Relaxed structures: VS2

Sheets with different numbers of (0001) layers were taken from layered VS2, stacked as in the bulk. Each sheet stands free in vacuum, and its atoms and in-plane lattice relaxed.

VS2 (R-3m), relaxed in PBE+D3(BJ) (VASP):
{"group": "R-3m", "cell": {"a": 3.128, "c": 17.476}, "sites": [["S", "6c", 0, 0, 0.2489], ["V", "3a", 0, 0, 0]]}

A sheet of VS2 (R-3m), 1 layer, relaxed in PBE+D3(BJ) (VASP):
3
Lattice="3.138 0 0 -1.569 2.7176 0 0 0 15.9498" pbc="T T F"
S 1.569 0.906 6.497
V 0 0 7.975
S 0 1.812 9.453

A sheet of VS2 (R-3m), 2 layers, relaxed in PBE+D3(BJ) (VASP):
6
Lattice="3.1299 0 0 -1.565 2.7106 0 0 0 21.7842" pbc="T T F"
S 1.565 0.904 6.487
V 0 0 7.974
S 0 1.807 9.445
S 0 0 12.339
V 0 1.807 13.81
S 1.565 0.904 15.297

A sheet of VS2 (R-3m), 3 layers, relaxed in PBE+D3(BJ) (VASP):
9
Lattice="3.1287 0 0 -1.5644 2.7095 0 0 0 27.6186" pbc="T T F"
S 1.564 0.903 6.491
V 0 0 7.979
S 0 1.806 9.448
S 0 0 12.333
V 0 1.806 13.809
S 1.564 0.903 15.285
S 0 1.806 18.17
V 1.564 0.903 19.64
S 0 0 21.127
